Relaxed structures: Zn3S2Te

A uniaxial stress strained Zn3S2Te along [001]. Positive strain is tensile. The atoms and the rest of the lattice relaxed, so that the only stress is the imposed one.

Zn3S2Te (I-4m2), relaxed in r2SCAN (VASP):
{"group": "I-4m2", "cell": {"a": 4.0, "c": 16.746}, "sites": [["S", "4f", 0, 0.5, 0.5756], ["Te", "2c", 0, 0.5, 0.25], ["Zn", "2a", 0, 0, 0], ["Zn", "4e", 0, 0, 0.3482]]}

Zn3S2Te (I-4m2), relaxed in PBEsol (VASP):
{"group": "I-4m2", "cell": {"a": 3.973, "c": 16.664}, "sites": [["S", "4f", 0, 0.5, 0.5757], ["Te", "2c", 0, 0.5, 0.25], ["Zn", "2a", 0, 0, 0], ["Zn", "4e", 0, 0, 0.3482]]}

Zn3S2Te (I-4m2), relaxed in r2SCAN-L (VASP):
{"group": "I-4m2", "cell": {"a": 4.004, "c": 16.741}, "sites": [["S", "4f", 0, 0.5, 0.5755], ["Te", "2c", 0, 0.5, 0.25], ["Zn", "2a", 0, 0, 0], ["Zn", "4e", 0, 0, 0.3482]]}

Zn3S2Te (I-4m2), relaxed in LDA (SIESTA):
{"group": "I-4m2", "cell": {"a": 3.954, "c": 16.645}, "sites": [["S", "4f", 0, 0.5, 0.5753], ["Te", "2c", 0, 0.5, 0.25], ["Zn", "2a", 0, 0, 0], ["Zn", "4e", 0, 0, 0.3493]]}

Zn3S2Te (I-4m2), -0.5% uniaxial strain along [001], relaxed in r2SCAN (VASP):
{"group": "I-4m2", "cell": {"a": 4.006, "c": 16.663}, "sites": [["S", "4f", 0, 0.5, 0.5755], ["Te", "2c", 0, 0.5, 0.25], ["Zn", "2a", 0, 0, 0], ["Zn", "4e", 0, 0, 0.3484]]}

Zn3S2Te (I-4m2), -0.5% uniaxial strain along [001], relaxed in PBEsol (VASP):
{"group": "I-4m2", "cell": {"a": 3.98, "c": 16.58}, "sites": [["S", "4f", 0, 0.5, 0.5756], ["Te", "2c", 0, 0.5, 0.25], ["Zn", "2a", 0, 0, 0], ["Zn", "4e", 0, 0, 0.3483]]}

Zn3S2Te (I-4m2), -0.5% uniaxial strain along [001], relaxed in r2SCAN-L (VASP):
{"group": "I-4m2", "cell": {"a": 4.01, "c": 16.657}, "sites": [["S", "4f", 0, 0.5, 0.5755], ["Te", "2c", 0, 0.5, 0.25], ["Zn", "2a", 0, 0, 0], ["Zn", "4e", 0, 0, 0.3483]]}

Zn3S2Te (I-4m2), -0.5% uniaxial strain along [001], relaxed in LDA (SIESTA):
{"group": "I-4m2", "cell": {"a": 3.961, "c": 16.56}, "sites": [["S", "4f", 0, 0.5, 0.5752], ["Te", "2c", 0, 0.5, 0.25], ["Zn", "2a", 0, 0, 0], ["Zn", "4e", 0, 0, 0.3493]]}

Zn3S2Te (I-4m2), -1% uniaxial strain along [001], relaxed in r2SCAN (VASP):
{"group": "I-4m2", "cell": {"a": 4.014, "c": 16.579}, "sites": [["S", "4f", 0, 0.5, 0.5754], ["Te", "2c", 0, 0.5, 0.25], ["Zn", "2a", 0, 0, 0], ["Zn", "4e", 0, 0, 0.3485]]}

Zn3S2Te (I-4m2), -1% uniaxial strain along [001], relaxed in PBEsol (VASP):
{"group": "I-4m2", "cell": {"a": 3.988, "c": 16.497}, "sites": [["S", "4f", 0, 0.5, 0.5755], ["Te", "2c", 0, 0.5, 0.25], ["Zn", "2a", 0, 0, 0], ["Zn", "4e", 0, 0, 0.3484]]}

Zn3S2Te (I-4m2), -1% uniaxial strain along [001], relaxed in r2SCAN-L (VASP):
{"group": "I-4m2", "cell": {"a": 4.017, "c": 16.573}, "sites": [["S", "4f", 0, 0.5, 0.5754], ["Te", "2c", 0, 0.5, 0.25], ["Zn", "2a", 0, 0, 0], ["Zn", "4e", 0, 0, 0.3483]]}

Zn3S2Te (I-4m2), -1% uniaxial strain along [001], relaxed in LDA (SIESTA):
{"group": "I-4m2", "cell": {"a": 3.969, "c": 16.476}, "sites": [["S", "4f", 0, 0.5, 0.5751], ["Te", "2c", 0, 0.5, 0.25], ["Zn", "2a", 0, 0, 0], ["Zn", "4e", 0, 0, 0.3494]]}

Zn3S2Te (I-4m2), -1.5% uniaxial strain along [001], relaxed in r2SCAN (VASP):
{"group": "I-4m2", "cell": {"a": 4.021, "c": 16.496}, "sites": [["S", "4f", 0, 0.5, 0.5753], ["Te", "2c", 0, 0.5, 0.25], ["Zn", "2a", 0, 0, 0], ["Zn", "4e", 0, 0, 0.3485]]}

Zn3S2Te (I-4m2), -1.5% uniaxial strain along [001], relaxed in PBEsol (VASP):
{"group": "I-4m2", "cell": {"a": 3.995, "c": 16.413}, "sites": [["S", "4f", 0, 0.5, 0.5755], ["Te", "2c", 0, 0.5, 0.25], ["Zn", "2a", 0, 0, 0], ["Zn", "4e", 0, 0, 0.3485]]}

Zn3S2Te (I-4m2), -1.5% uniaxial strain along [001], relaxed in r2SCAN-L (VASP):
{"group": "I-4m2", "cell": {"a": 4.026, "c": 16.489}, "sites": [["S", "4f", 0, 0.5, 0.5753], ["Te", "2c", 0, 0.5, 0.25], ["Zn", "2a", 0, 0, 0], ["Zn", "4e", 0, 0, 0.3485]]}

Zn3S2Te (I-4m2), -1.5% uniaxial strain along [001], relaxed in LDA (SIESTA):
{"group": "I-4m2", "cell": {"a": 3.977, "c": 16.393}, "sites": [["S", "4f", 0, 0.5, 0.575], ["Te", "2c", 0, 0.5, 0.25], ["Zn", "2a", 0, 0, 0], ["Zn", "4e", 0, 0, 0.3495]]}

Zn3S2Te (I-4m2), -1.5% uniaxial strain along [001], other dimensions held, relaxed in r2SCAN (VASP):
{"group": "I-4m2", "cell": {"a": 4.0, "c": 16.496}, "sites": [["S", "4f", 0, 0.5, 0.5754], ["Te", "2c", 0, 0.5, 0.25], ["Zn", "2a", 0, 0, 0], ["Zn", "4e", 0, 0, 0.3486]]}

Zn3S2Te (I-4m2), -1.5% uniaxial strain along [001], other dimensions held, relaxed in PBEsol (VASP):
{"group": "I-4m2", "cell": {"a": 3.973, "c": 16.413}, "sites": [["S", "4f", 0, 0.5, 0.5755], ["Te", "2c", 0, 0.5, 0.25], ["Zn", "2a", 0, 0, 0], ["Zn", "4e", 0, 0, 0.3486]]}

Zn3S2Te (I-4m2), -1.5% uniaxial strain along [001], other dimensions held, relaxed in r2SCAN-L (VASP):
{"group": "I-4m2", "cell": {"a": 4.004, "c": 16.489}, "sites": [["S", "4f", 0, 0.5, 0.5753], ["Te", "2c", 0, 0.5, 0.25], ["Zn", "2a", 0, 0, 0], ["Zn", "4e", 0, 0, 0.3485]]}

Zn3S2Te (I-4m2), -1.5% uniaxial strain along [001], other dimensions held, relaxed in LDA (SIESTA):
{"group": "I-4m2", "cell": {"a": 3.954, "c": 16.393}, "sites": [["S", "4f", 0, 0.5, 0.5751], ["Te", "2c", 0, 0.5, 0.25], ["Zn", "2a", 0, 0, 0], ["Zn", "4e", 0, 0, 0.3495]]}
